Relaxed structures: IrCo3

Biaxial strain was applied to IrCo3 in the (0001) plane. Positive strain is tensile. The atoms and the rest of the lattice relaxed, so that the only stress is the imposed one.

IrCo3 (P-6m2), -2% biaxial strain in the (0001) plane, spin-polarized, relaxed in PBEsol (VASP):
{"group": "P-6m2", "cell": {"a": 2.53, "c": 8.145}, "sites": [["Co", "1a", 0, 0, 0], ["Co", "2i", "2/3", "1/3", 0.2378], ["Ir", "1b", 0, 0, 0.5]]}

IrCo3 (P-6m2), -1% biaxial strain in the (0001) plane, spin-polarized, relaxed in PBEsol (VASP):
{"group": "P-6m2", "cell": {"a": 2.556, "c": 8.095}, "sites": [["Co", "1a", 0, 0, 0], ["Co", "2i", "2/3", "1/3", 0.238], ["Ir", "1b", 0, 0, 0.5]]}

IrCo3 (P-6m2), +1% biaxial strain in the (0001) plane, spin-polarized, relaxed in PBEsol (VASP):
{"group": "P-6m2", "cell": {"a": 2.607, "c": 7.99}, "sites": [["Co", "1a", 0, 0, 0], ["Co", "2i", "2/3", "1/3", 0.2383], ["Ir", "1b", 0, 0, 0.5]]}

IrCo3 (P-6m2), +2% biaxial strain in the (0001) plane, spin-polarized, relaxed in PBEsol (VASP):
{"group": "P-6m2", "cell": {"a": 2.633, "c": 7.934}, "sites": [["Co", "1a", 0, 0, 0], ["Co", "2i", "2/3", "1/3", 0.2385], ["Ir", "1b", 0, 0, 0.5]]}

IrCo3 (P-6m2), +2% biaxial strain in the (0001) plane, other dimensions held, spin-polarized, relaxed in PBEsol (VASP):
{"group": "P-6m2", "cell": {"a": 2.633, "c": 8.043}, "sites": [["Co", "1a", 0, 0, 0], ["Co", "2i", "2/3", "1/3", 0.2387], ["Ir", "1b", 0, 0, 0.5]]}
